Computed properties of Cu2CoSiSe4 (Fmm2)

Cu2CoSiSe4 was derived from Cu2FeSiSe4 (I-42m) by replacing Fe by Co.

How was it computed?
Our DFT code relaxed the cell in PBEsol, with our DFT code's soft PAW datasets, plane waves to 420 eV, Gaussian smearing of 0.1 eV. That geometry also served for r2SCAN (VASP). A copy was also relaxed with the machine-learned potential SevenNet-0.

Computing times, on virtual CPUs of a shared AMD EPYC server
Method | k-points | One run
PBEsol (our DFT code) | 5×5×4 | 2.6 min on 2 CPUs
r2SCAN (VASP) | 5×5×4 | not given
OFR2 (VASP) | 5×5×4 | not given
HSE06 (our DFT code) | 5×5×4 | 4.7 min on 16 CPUs
SevenNet-0 | n/a | under 1 s on 1 CPU
PBEsol+DMFT (w2dynamics) | 8×8×8 | not given
One run is the wall time to compute the 16-atom cell from scratch, at fixed geometry with those k-points, plus any analysis of its bands, orbitals and charges, which differs between methods. DMFT's k-points and times are for primitive cells, which can have fewer atoms, and one run covers its bands and all the iterations of its loop.

The relaxed crystal lies within 0.1 Å of the higher symmetry I-42m. In a test of crystals so near a higher symmetry, about one in twenty had stopped over 1 meV per atom short of its minimum. The density of states is a broadened average over interpolated bands, and can be 20% or more from the value at the Fermi level itself. Bulk Cu2CoSiSe4 was computed with one antiparallel order, which can lower its symmetry. At its relaxed geometry under PBEsol, the parallel order ends about 25 meV per magnetic atom higher, and no other order was tried.

Where are the atoms?
{"space_group": "Fmm2 (No. 42)", "abc_angstrom": [7.652, 7.671, 10.886], "angles": [90, 90, 90], "sites": [["Si", "4a", 0, 0, 0.5004], ["Co", "4a", 0, 0, 0.9991], ["Cu", "8b", 0.25, 0.25, 0.2501], ["Se", "8d", 0.2503, 0, 0.1234], ["Se", "8c", 0, 0.2485, 0.3767]]}

What is known of its stability?
At 0 K, SevenNet-0 finds no imaginary vibration in a supercell of 64 atoms.

What does the calculation predict?
Property | Method and value
Band gap (eV) | PBEsol gives 0.00, r2SCAN gives 0.28
Formation energy (eV/atom) | PBEsol gives −0.202, SevenNet-0 gives −0.234
Volume per atom (Å³) | PBEsol gives 19.97, SevenNet-0 gives 21.14
Bulk modulus (GPa) | SevenNet-0 gives 63
Density of states within 0.4 eV of E_F (states/eV per atom) | PBEsol gives 0.46

It has no band gap in PBEsol. Dynamical mean-field theory (PBEsol+DMFT in w2dynamics; U = 7.3 eV and J = 0.88 eV on Co d; a static U of 3 eV on Se p) describes the paramagnet at 600 K. Such results depend on U and J, and a gap is typically 0.6 eV off. The paramagnet is an insulator, whose states are 30% Co d just below the gap and 24% just above. It has a gap of about 1.4 eV and unscreened d moments of up to 2.8 μB.